Tetragonal Zr2Ge2SeS from first principles

The starting structure is that of ZrSiS (P4/nmm), with half of the S replaced by Se and Si replaced by Ge in one ordered arrangement.

LDA: plane-wave DFT (VASP), gave the structure
PET-OMAD-S: machine-learned potential, relaxed for itself

Computing times, on virtual CPUs of a shared server
Method | k-points | One run
LDA (VASP) | 11×11×5 | not given
rSCAN (GPAW) | 11×11×5 | 4.4 min on 4 CPUs
PET-OMAD-S | n/a | under 1 s on 1 CPU
One run is the wall time to compute the 6-atom cell from scratch, at fixed geometry with those k-points, plus any analysis of its bands, orbitals and charges, which differs between methods.

The density of states is a broadened average over interpolated bands, and can be 20% or more from the value at the Fermi level itself. The formation energy's elemental references include the S8 molecule.

Property | LDA | PET-OMAD-S
Formation energy (eV/atom) | −1.250 | −1.203
Volume per atom (Å³) | 17.66 | 17.97
Bulk modulus (GPa) | n/a | 115
Density of states at E_F (states/eV per atom) | 0.15 | n/a

It has no band gap in LDA, and the states at the Fermi level are mainly Zr d. With 15×15×7 k-points in place of 11×11×5, LDA gives a density of states at E_F of 0.19 states/eV per atom.

At 0 K, PET-OMAD-S finds no imaginary vibration in a supercell of 24 atoms.

The crystal is tetragonal (P4mm). Its primitive cell in extended XYZ format, in Å:
6
Lattice="3.6189 0 0 0 -3.6189 0 0 0 -8.0912" pbc="T T T"
S 0 0 -5.044
Ge 0 -1.809 -8.079
Ge 1.809 0 -8.079
Se 1.809 -1.809 -3.096
Zr 0 0 -2.162
Zr 1.809 -1.809 -5.903